AlB3PAs3 (Pm)

The starting structure is that of BAs (P6_3mc), with 1/4 of the B replaced by Al and 1/4 of the As replaced by P in one ordered arrangement.

Method
Structure relaxed by r2SCAN in our DFT code. Relaxed separately: the hybrid HSE06 (our DFT code) and PBEsol (our DFT code).

Computing times, on virtual CPUs of a shared AMD EPYC server
Method | k-points | One run
r2SCAN (our DFT code) | 6×11×6 | 86 s on 1 CPU
r2SCAN (VASP) | 6×11×6 | not given
PBEsol (our DFT code) | 6×11×6 | 59 s on 1 CPU
SCAN (VASP) | 6×11×6 | not given
TASK (VASP) | 6×11×6 | not given
N12-SX (VASP) | 4×6×3 | not given
HSE06 (our DFT code) | 6×10×6 | 2.5 min on 4 CPUs
One run is the wall time to compute the 8-atom cell from scratch, at fixed geometry with those k-points, plus any analysis of its bands, orbitals and charges, which differs between methods.

The formation energy's elemental references include orthorhombic P. The hardness isn't simulated, but is estimated as 0.151 times the shear modulus, by Teter's empirical rule. In tests on known covalent crystals, that was typically within 20% of the measured hardness, and at times 50% off. It leaves out the hardening of real samples by alloying, dopants and other defects. The density of states is a broadened average over interpolated bands, and can be 20% or more from the value at the Fermi level itself.

Properties
Property | Method and value
Band gap (eV) | r2SCAN gives 0.08, HSE06 gives 0.42, PBEsol gives 0.00
Formation energy (eV/atom) | r2SCAN gives −0.060, HSE06 gives −0.060, PBEsol gives 0.019
Volume per atom (Å³) | r2SCAN gives 15.37, HSE06 gives 15.24, PBEsol gives 15.15
Bulk modulus (GPa) | PBEsol gives 117
Vickers hardness estimate (GPa) | PBEsol gives 12.3
Density of states at E_F (states/eV per atom) | PBEsol gives 0.06

Stability
At 0 K, r2SCAN finds no imaginary vibration at the zone centre.

Structure
Monoclinic, Pm (No. 6), with a = 5.792 Å, b = 3.460 Å, c = 6.135 Å, β = 90.1°
B 1b (0.620, 1/2, 0.812), 1a (0.623, 0, 0.351), 1a (0.135, 0, 0.667)
Al 1b (0.126, 1/2, 0.165)
P 1a (0.491, 0, 0.663)
As 1b (0.991, 1/2, 0.806), 1b (0.534, 1/2, 0.165), 1a (0.980, 0, 0.370)